Relaxed structures: Au3Ag2CuIn2

Films of Au3Ag2CuIn2 with (010) faces were cut to different thicknesses. Each has the bulk's composition, and bare surfaces. Indices refer to the conventional cell of the ordered crystal (Cm). On the hexagonal axes of the simpler crystal in which Cu and Au aren't told apart, (010) is of the type {11-20}. The in-plane lattice was held at the bulk's, and all atoms relaxed.

Au3Ag2CuIn2 (Cm), relaxed in r2SCAN:
{"group": "Cm", "cell": {"a": 18.814, "b": 3.05, "c": 5.294, "beta": 106.1}, "sites": [["Ag", "2a", 0.1259, 0, 0.7878], ["Ag", "2a", 0.1297, 0.5, 0.2918], ["Au", "2a", 0.2494, 0.5, 0.7484], ["Au", "2a", 0.2596, 0, 0.2632], ["Au", "2a", 0.3755, 0, 0.0139], ["Cu", "2a", 0.3696, 0.5, 0.5592], ["In", "2a", 0.0021, 0, 0.0051], ["In", "2a", 0.4882, 0, 0.4971]]}

The (010) surface of Au3Ag2CuIn2 (Cm), 4.5 Å film, relaxed in PBEsol:
24
Lattice="18.0537 0.0075 0 -0.0193 5.1782 0 0 0 16.019" pbc="T T F"
In 8.883 2.706 6.147
In 18.03 2.687 6.151
Au 13.573 2.567 6.637
Au 4.581 2.751 6.634
Au 15.806 4.134 6.622
Ag 11.292 4.157 6.642
Ag 2.258 4.274 6.65
Cu 6.71 4.212 6.835
Au 13.61 0.044 8.009
Au 4.577 0.138 8.009
In 8.992 0.074 8.009
In 17.956 0.222 8.009
Ag 11.272 1.628 8.009
Ag 2.265 1.734 8.009
Au 6.845 1.732 8.009
Cu 15.713 1.691 8.009
Cu 6.71 4.212 9.184
Au 13.573 2.567 9.382
Au 4.581 2.751 9.385
Au 15.806 4.134 9.397
Ag 11.292 4.157 9.377
Ag 2.258 4.274 9.369
In 8.883 2.706 9.872
In 18.03 2.687 9.868

The (010) surface of Au3Ag2CuIn2 (Cm), 4.5 Å film, relaxed in r2SCAN:
24
Lattice="18.0752 -0.0016 0 -0.022 5.2939 0 0 0 16.019" pbc="T T F"
In 18.048 2.707 6.034
In 8.875 2.785 6.098
Au 13.575 2.625 6.61
Au 4.589 2.816 6.612
Au 15.849 4.173 6.601
Ag 2.243 4.338 6.645
Ag 11.317 4.257 6.629
Cu 6.713 4.279 6.832
Au 4.597 0.136 8.009
In 8.992 0.084 8.009
Au 13.675 0.081 8.009
In 17.927 0.245 8.009
Ag 2.265 1.747 8.009
Ag 11.277 1.671 8.009
Au 6.869 1.778 8.009
Cu 15.73 1.807 8.009
Cu 6.713 4.279 9.187
Au 13.575 2.625 9.409
Au 4.589 2.816 9.407
Au 15.849 4.173 9.418
Ag 2.243 4.338 9.374
Ag 11.317 4.257 9.39
In 8.875 2.785 9.921
In 18.048 2.707 9.985

The (010) surface of Au3Ag2CuIn2 (Cm), 6.0 Å film, relaxed in PBEsol:
32
Lattice="18.0537 0.0075 0 -0.0193 5.1782 0 0 0 17.5284" pbc="T T F"
In 17.577 2.962 5.747
Ag 2.168 3.916 6.18
Au 4.63 2.511 6.35
In 9.05 2.743 6.587
Au 6.908 1.11 6.828
Ag 11.234 4.397 7.029
Au 4.473 5.076 7.017
In 0.178 0.389 7.094
Cu 15.845 1.704 7.539
Cu 6.649 3.675 7.586
Au 13.535 3.015 7.667
Au 15.948 4.292 7.725
Ag 2.469 1.685 7.787
Au 13.589 0.438 8.177
In 8.894 0.083 8.382
Ag 11.136 1.764 8.435
In 17.911 2.676 9.147
Ag 2.099 4.35 9.094
Au 4.552 3.023 9.352
Ag 11.486 4.278 9.742
Au 6.93 1.699 9.804
Au 4.518 0.422 9.861
Cu 15.685 1.089 9.942
Cu 6.809 4.289 9.99
In 9.195 2.981 10.434
Ag 2.217 1.804 10.499
Au 13.509 2.491 10.512
Au 15.925 3.703 10.7
In 0.033 0.151 10.941
Au 13.648 5.104 11.179
Ag 11.204 1.33 11.348
In 8.56 0.369 11.781

The (010) surface of Au3Ag2CuIn2 (Cm), 7.5 Å film, relaxed in PBEsol:
40
Lattice="18.0537 0.0075 0 -0.0193 5.1782 0 0 0 19.0379" pbc="T T F"
In 18.028 2.764 5.97
In 9.028 2.744 6.052
Au 13.473 2.42 6.733
Au 15.681 3.904 6.715
Ag 11.353 4.196 6.656
Ag 2.15 4.255 6.834
Au 6.797 1.427 6.938
Au 4.409 2.815 7.278
Cu 6.726 3.989 7.331
In 17.776 0.26 7.547
In 9.021 0.064 7.755
Au 4.557 0.221 8.039
Ag 11.197 1.68 8.035
Au 13.541 5.167 8.041
Ag 2.088 1.597 8.071
Cu 15.637 1.762 8.25
Cu 6.81 0.026 9.519
Au 6.091 2.582 9.519
In 8.837 2.648 9.519
Au 13.496 2.642 9.519
In 17.959 2.718 9.519
Ag 2.608 4.01 9.519
Ag 11.189 4.303 9.519
Au 15.917 4.547 9.519
Cu 15.637 1.762 10.788
Au 4.557 0.221 10.999
Ag 2.088 1.597 10.967
Ag 11.197 1.68 11.002
Au 13.541 5.167 10.996
In 9.021 0.064 11.283
In 17.776 0.26 11.491
Cu 6.726 3.989 11.706
Au 4.409 2.815 11.76
Au 6.797 1.427 12.1
Ag 2.15 4.255 12.204
Au 13.473 2.42 12.305
Au 15.681 3.904 12.323
Ag 11.353 4.196 12.382
In 9.028 2.744 12.986
In 18.028 2.764 13.068

The (010) surface of Au3Ag2CuIn2 (Cm), 7.5 Å film, relaxed in r2SCAN:
40
Lattice="18.0752 -0.0016 0 -0.022 5.2939 0 0 0 19.0379" pbc="T T F"
In 17.965 2.846 5.85
In 9.051 2.8 6.014
Au 13.532 2.323 6.65
Ag 11.439 4.198 6.629
Au 15.64 3.967 6.663
Ag 2.061 4.284 6.866
Au 6.843 1.515 7.014
Cu 6.721 4.15 7.27
In 17.725 0.299 7.407
Au 4.416 2.87 7.371
In 9.046 0.023 7.706
Au 4.5 0.221 7.755
Ag 11.245 1.654 7.981
Ag 2.05 1.594 8.063
Au 13.573 5.261 8.073
Cu 15.647 1.829 8.25
Cu 6.59 0.228 9.519
In 8.983 2.613 9.519
Au 13.509 2.753 9.519
In 17.971 2.768 9.519
Au 6.288 2.885 9.519
Ag 2.788 4.044 9.519
Ag 11.18 4.392 9.519
Au 16.048 4.725 9.519
Cu 15.647 1.829 10.788
Ag 2.05 1.594 10.975
Au 13.573 5.261 10.965
Ag 11.245 1.654 11.057
In 9.046 0.023 11.332
Au 4.5 0.221 11.283
In 17.725 0.299 11.631
Au 4.416 2.87 11.667
Cu 6.721 4.15 11.768
Au 6.843 1.515 12.024
Ag 2.061 4.284 12.172
Au 13.532 2.323 12.388
Au 15.64 3.967 12.375
Ag 11.439 4.198 12.409
In 9.051 2.8 13.024
In 17.965 2.846 13.188
